Relaxed structures: VMoO5

In VMoO5, every O atom was replaced by S or Se. Each began in the structure of VMoO5, and the atoms and the lattice relaxed within its symmetry.

VMoO5 (I4mm), unstable to distortion according to a learned potential, relaxed in PBE (GPAW):
{"group": "I4mm", "cell": {"a": 5.109, "c": 8.949}, "sites": [["Mo", "2a", 0, 0, 0.2014], ["O", "2a", 0, 0, 0.9986], ["O", "8c", 0.2482, 0.2482, 0.7505], ["V", "2a", 0, 0, 0.798]]}

VMoO5 (I4mm), unstable to distortion according to a learned potential, relaxed in vdW-DF-C09 (SIESTA):
{"group": "I4mm", "cell": {"a": 5.096, "c": 8.817}, "sites": [["Mo", "2a", 0, 0, 0.2036], ["O", "2a", 0, 0, 0.997], ["O", "8c", 0.2465, 0.2465, 0.7507], ["V", "2a", 0, 0, 0.7965]]}

VMoS5 (I4mm), unstable to distortion according to a learned potential, relaxed in vdW-DF-C09 (SIESTA):
{"group": "I4mm", "cell": {"a": 6.257, "c": 10.627}, "sites": [["Mo", "2a", 0, 0, 0.2044], ["S", "2a", 0, 0, 0.9982], ["S", "8c", 0.2463, 0.2463, 0.7498], ["V", "2a", 0, 0, 0.798]]}

VMoSe5 (I4mm), unstable to distortion according to a learned potential, relaxed in vdW-DF-C09 (SIESTA):
{"group": "I4mm", "cell": {"a": 6.624, "c": 11.316}, "sites": [["Mo", "2a", 0, 0, 0.2042], ["Se", "2a", 0, 0, 0.9983], ["Se", "8c", 0.2463, 0.2463, 0.7497], ["V", "2a", 0, 0, 0.7988]]}
